Relaxed structures: Al

Biaxial strain was applied to pure Al in the (0001) plane. Positive strain is tensile. The atoms and the rest of the lattice relaxed, so that the only stress is the imposed one.

Al (P63/mmc), relaxed in revPBE (SIESTA):
{"group": "P6_3/mmc", "cell": {"a": 2.842, "c": 9.371}, "sites": [["Al", "2a", 0, 0, 0], ["Al", "2c", "1/3", "2/3", 0.25]]}

Al (P63/mmc), +1% biaxial strain in the (0001) plane, relaxed in revPBE (SIESTA):
{"group": "P6_3/mmc", "cell": {"a": 2.87, "c": 9.336}, "sites": [["Al", "2a", 0, 0, 0], ["Al", "2c", "1/3", "2/3", 0.25]]}

Al (P63/mmc), +2% biaxial strain in the (0001) plane, relaxed in PBEsol (VASP):
{"group": "P6_3/mmc", "cell": {"a": 2.893, "c": 9.188}, "sites": [["Al", "2a", 0, 0, 0], ["Al", "2c", "1/3", "2/3", 0.25]]}

Al (P63/mmc), +2% biaxial strain in the (0001) plane, relaxed in r2SCAN (VASP):
{"group": "P6_3/mmc", "cell": {"a": 2.874, "c": 9.106}, "sites": [["Al", "2a", 0, 0, 0], ["Al", "2c", "1/3", "2/3", 0.25]]}

Al (P63/mmc), +2% biaxial strain in the (0001) plane, relaxed in revPBE (SIESTA):
{"group": "P6_3/mmc", "cell": {"a": 2.898, "c": 9.267}, "sites": [["Al", "2a", 0, 0, 0], ["Al", "2c", "1/3", "2/3", 0.25]]}

Al (P63/mmc), +3% biaxial strain in the (0001) plane, relaxed in PBEsol (VASP):
{"group": "P6_3/mmc", "cell": {"a": 2.922, "c": 9.06}, "sites": [["Al", "2a", 0, 0, 0], ["Al", "2c", "1/3", "2/3", 0.25]]}

Al (P63/mmc), +3% biaxial strain in the (0001) plane, relaxed in r2SCAN (VASP):
{"group": "P6_3/mmc", "cell": {"a": 2.902, "c": 9.013}, "sites": [["Al", "2a", 0, 0, 0], ["Al", "2c", "1/3", "2/3", 0.25]]}

Al (P63/mmc), +3% biaxial strain in the (0001) plane, relaxed in revPBE (SIESTA):
{"group": "P6_3/mmc", "cell": {"a": 2.927, "c": 9.126}, "sites": [["Al", "2a", 0, 0, 0], ["Al", "2c", "1/3", "2/3", 0.25]]}

Al (P63/mmc), +3% biaxial strain in the (0001) plane, other dimensions held, relaxed in PBEsol (VASP):
{"group": "P6_3/mmc", "cell": {"a": 2.922, "c": 9.325}, "sites": [["Al", "2a", 0, 0, 0], ["Al", "2c", "1/3", "2/3", 0.25]]}

Al (P63/mmc), +3% biaxial strain in the (0001) plane, other dimensions held, relaxed in r2SCAN (VASP):
{"group": "P6_3/mmc", "cell": {"a": 2.902, "c": 9.259}, "sites": [["Al", "2a", 0, 0, 0], ["Al", "2c", "1/3", "2/3", 0.25]]}

Al (P63/mmc), +3% biaxial strain in the (0001) plane, other dimensions held, relaxed in revPBE (SIESTA):
{"group": "P6_3/mmc", "cell": {"a": 2.927, "c": 9.375}, "sites": [["Al", "2a", 0, 0, 0], ["Al", "2c", "1/3", "2/3", 0.25]]}
